Relaxed structures: In6WO12

Biaxial strain was applied to In6WO12 in the (10-10) plane. Positive strain is tensile. The atoms and the rest of the lattice relaxed, so that the only stress is the imposed one.

In6WO12 (R-3), +0.8% biaxial strain in the (10-10) plane, relaxed in HSE06 (VASP):
{"group": "P-1", "cell": {"a": 6.214, "b": 6.286, "c": 6.289, "alpha": 99.45, "beta": 98.61, "gamma": 98.56}, "sites": [["In", "2i", 0.1403, 0.3251, 0.6041], ["In", "2i", 0.3217, 0.6046, 0.1382], ["In", "2i", 0.3965, 0.8595, 0.6763], ["O", "2i", 0.043, 0.8932, 0.7075], ["O", "2i", 0.1015, 0.2925, 0.956], ["O", "2i", 0.1774, 0.5932, 0.4133], ["O", "2i", 0.295, 0.9598, 0.1041], ["O", "2i", 0.4049, 0.5866, 0.8238], ["O", "2i", 0.414, 0.1751, 0.5961], ["W", "1a", 0, 0, 0]]}

In6WO12 (R-3), +0.8% biaxial strain in the (10-10) plane, relaxed in PBEsol (VASP):
{"group": "P-1", "cell": {"a": 6.221, "b": 6.293, "c": 6.297, "alpha": 99.45, "beta": 98.61, "gamma": 98.55}, "sites": [["In", "2i", 0.14, 0.3239, 0.6052], ["In", "2i", 0.3203, 0.6057, 0.1377], ["In", "2i", 0.3955, 0.8595, 0.6772], ["O", "2i", 0.0421, 0.8946, 0.7054], ["O", "2i", 0.0997, 0.2945, 0.9563], ["O", "2i", 0.1777, 0.5927, 0.4145], ["O", "2i", 0.2971, 0.9606, 0.1024], ["O", "2i", 0.4055, 0.5855, 0.8236], ["O", "2i", 0.4153, 0.1752, 0.5961], ["W", "1a", 0, 0, 0]]}

In6WO12 (R-3), +0.8% biaxial strain in the (10-10) plane, relaxed in r2SCAN (VASP):
{"group": "P-1", "cell": {"a": 6.227, "b": 6.299, "c": 6.302, "alpha": 99.43, "beta": 98.59, "gamma": 98.54}, "sites": [["In", "2i", 0.14, 0.324, 0.6045], ["In", "2i", 0.3204, 0.6051, 0.1378], ["In", "2i", 0.3961, 0.8595, 0.6772], ["O", "2i", 0.0422, 0.8953, 0.7056], ["O", "2i", 0.099, 0.2944, 0.9563], ["O", "2i", 0.1775, 0.5925, 0.4139], ["O", "2i", 0.2968, 0.9605, 0.1018], ["O", "2i", 0.4056, 0.5861, 0.8238], ["O", "2i", 0.4146, 0.175, 0.5959], ["W", "1a", 0, 0, 0]]}

In6WO12 (R-3), +1.6% biaxial strain in the (10-10) plane, relaxed in HSE06 (VASP):
{"group": "P-1", "cell": {"a": 6.174, "b": 6.319, "c": 6.328, "alpha": 99.74, "beta": 98.13, "gamma": 97.98}, "sites": [["In", "2i", 0.1408, 0.3266, 0.604], ["In", "2i", 0.3192, 0.605, 0.1364], ["In", "2i", 0.3975, 0.8587, 0.6761], ["O", "2i", 0.0443, 0.8909, 0.709], ["O", "2i", 0.0976, 0.2915, 0.9537], ["O", "2i", 0.1789, 0.5917, 0.4133], ["O", "2i", 0.2963, 0.9623, 0.104], ["O", "2i", 0.4045, 0.5864, 0.8238], ["O", "2i", 0.4149, 0.1744, 0.5975], ["W", "1a", 0, 0, 0]]}

In6WO12 (R-3), +1.6% biaxial strain in the (10-10) plane, relaxed in PBEsol (VASP):
{"group": "P-1", "cell": {"a": 6.178, "b": 6.326, "c": 6.336, "alpha": 99.75, "beta": 98.14, "gamma": 97.95}, "sites": [["In", "2i", 0.1405, 0.3253, 0.6049], ["In", "2i", 0.3173, 0.606, 0.1357], ["In", "2i", 0.3966, 0.8584, 0.6768], ["O", "2i", 0.0431, 0.8919, 0.7069], ["O", "2i", 0.0953, 0.2936, 0.9537], ["O", "2i", 0.1795, 0.5911, 0.4146], ["O", "2i", 0.2986, 0.9633, 0.1022], ["O", "2i", 0.405, 0.5852, 0.8235], ["O", "2i", 0.4164, 0.1744, 0.5981], ["W", "1a", 0, 0, 0]]}

In6WO12 (R-3), +1.6% biaxial strain in the (10-10) plane, relaxed in r2SCAN (VASP):
{"group": "P-1", "cell": {"a": 6.187, "b": 6.332, "c": 6.342, "alpha": 99.73, "beta": 98.12, "gamma": 97.95}, "sites": [["In", "2i", 0.1404, 0.3254, 0.6043], ["In", "2i", 0.3177, 0.6055, 0.1359], ["In", "2i", 0.3972, 0.8585, 0.6769], ["O", "2i", 0.0433, 0.8927, 0.707], ["O", "2i", 0.095, 0.2934, 0.9539], ["O", "2i", 0.1792, 0.5909, 0.414], ["O", "2i", 0.2982, 0.963, 0.1017], ["O", "2i", 0.4051, 0.5858, 0.8237], ["O", "2i", 0.4156, 0.1742, 0.5976], ["W", "1a", 0, 0, 0]]}

In6WO12 (R-3), +2.4% biaxial strain in the (10-10) plane, relaxed in HSE06 (VASP):
{"group": "P-1", "cell": {"a": 6.13, "b": 6.351, "c": 6.37, "alpha": 100.01, "beta": 97.7, "gamma": 97.37}, "sites": [["In", "2i", 0.1415, 0.3284, 0.6041], ["In", "2i", 0.3156, 0.6054, 0.1344], ["In", "2i", 0.3985, 0.8576, 0.6759], ["O", "2i", 0.0459, 0.8889, 0.7107], ["O", "2i", 0.0916, 0.291, 0.951], ["O", "2i", 0.1805, 0.59, 0.4135], ["O", "2i", 0.2981, 0.9662, 0.1037], ["O", "2i", 0.4042, 0.586, 0.8241], ["O", "2i", 0.4161, 0.1738, 0.5989], ["W", "1a", 0, 0, 0]]}

In6WO12 (R-3), +2.4% biaxial strain in the (10-10) plane, relaxed in PBEsol (VASP):
{"group": "P-1", "cell": {"a": 6.131, "b": 6.358, "c": 6.38, "alpha": 100.0, "beta": 97.72, "gamma": 97.32}, "sites": [["In", "2i", 0.1411, 0.3269, 0.605], ["In", "2i", 0.3132, 0.6064, 0.1334], ["In", "2i", 0.3976, 0.857, 0.6761], ["O", "2i", 0.0443, 0.8896, 0.7086], ["O", "2i", 0.0884, 0.2932, 0.9504], ["O", "2i", 0.1815, 0.5892, 0.4149], ["O", "2i", 0.3005, 0.968, 0.1018], ["O", "2i", 0.4046, 0.5848, 0.8238], ["O", "2i", 0.418, 0.1737, 0.6003], ["W", "1a", 0, 0, 0]]}

In6WO12 (R-3), +2.4% biaxial strain in the (10-10) plane, relaxed in r2SCAN (VASP):
{"group": "P-1", "cell": {"a": 6.143, "b": 6.364, "c": 6.384, "alpha": 100.0, "beta": 97.68, "gamma": 97.33}, "sites": [["In", "2i", 0.141, 0.327, 0.6043], ["In", "2i", 0.3141, 0.6059, 0.1338], ["In", "2i", 0.3984, 0.8573, 0.6764], ["O", "2i", 0.0447, 0.8904, 0.7087], ["O", "2i", 0.089, 0.2928, 0.951], ["O", "2i", 0.181, 0.5891, 0.4141], ["O", "2i", 0.2999, 0.9669, 0.1015], ["O", "2i", 0.4048, 0.5855, 0.8239], ["O", "2i", 0.4168, 0.1735, 0.5995], ["W", "1a", 0, 0, 0]]}

In6WO12 (R-3), +2.4% biaxial strain in the (10-10) plane, other dimensions held, relaxed in HSE06 (VASP):
{"group": "P-1", "cell": {"a": 6.287, "b": 6.374, "c": 6.374, "alpha": 99.73, "beta": 98.27, "gamma": 98.27}, "sites": [["In", "2i", 0.1405, 0.327, 0.6032], ["In", "2i", 0.3226, 0.6036, 0.1381], ["In", "2i", 0.3978, 0.8598, 0.6759], ["O", "2i", 0.0459, 0.8881, 0.7117], ["O", "2i", 0.1047, 0.288, 0.9537], ["O", "2i", 0.1777, 0.5941, 0.4124], ["O", "2i", 0.2912, 0.9589, 0.1082], ["O", "2i", 0.4034, 0.5875, 0.8238], ["O", "2i", 0.4132, 0.1751, 0.5972], ["W", "1a", 0, 0, 0]]}

In6WO12 (R-3), +2.4% biaxial strain in the (10-10) plane, other dimensions held, relaxed in PBEsol (VASP):
{"group": "P-1", "cell": {"a": 6.295, "b": 6.382, "c": 6.382, "alpha": 99.73, "beta": 98.28, "gamma": 98.28}, "sites": [["In", "2i", 0.1401, 0.3258, 0.6041], ["In", "2i", 0.3213, 0.6045, 0.1377], ["In", "2i", 0.397, 0.8599, 0.6768], ["O", "2i", 0.0448, 0.889, 0.7097], ["O", "2i", 0.1035, 0.2899, 0.954], ["O", "2i", 0.1782, 0.5938, 0.4138], ["O", "2i", 0.2931, 0.9593, 0.1067], ["O", "2i", 0.4037, 0.5863, 0.8234], ["O", "2i", 0.4145, 0.1751, 0.5975], ["W", "1a", 0, 0, 0]]}

In6WO12 (R-3), +2.4% biaxial strain in the (10-10) plane, other dimensions held, relaxed in r2SCAN (VASP):
{"group": "P-1", "cell": {"a": 6.3, "b": 6.387, "c": 6.387, "alpha": 99.71, "beta": 98.25, "gamma": 98.25}, "sites": [["In", "2i", 0.1402, 0.3259, 0.6035], ["In", "2i", 0.3213, 0.604, 0.1377], ["In", "2i", 0.3976, 0.8599, 0.6769], ["O", "2i", 0.0449, 0.8898, 0.7098], ["O", "2i", 0.1024, 0.29, 0.9539], ["O", "2i", 0.1779, 0.5935, 0.4131], ["O", "2i", 0.293, 0.9594, 0.1059], ["O", "2i", 0.4041, 0.587, 0.8237], ["O", "2i", 0.4138, 0.1749, 0.5971], ["W", "1a", 0, 0, 0]]}
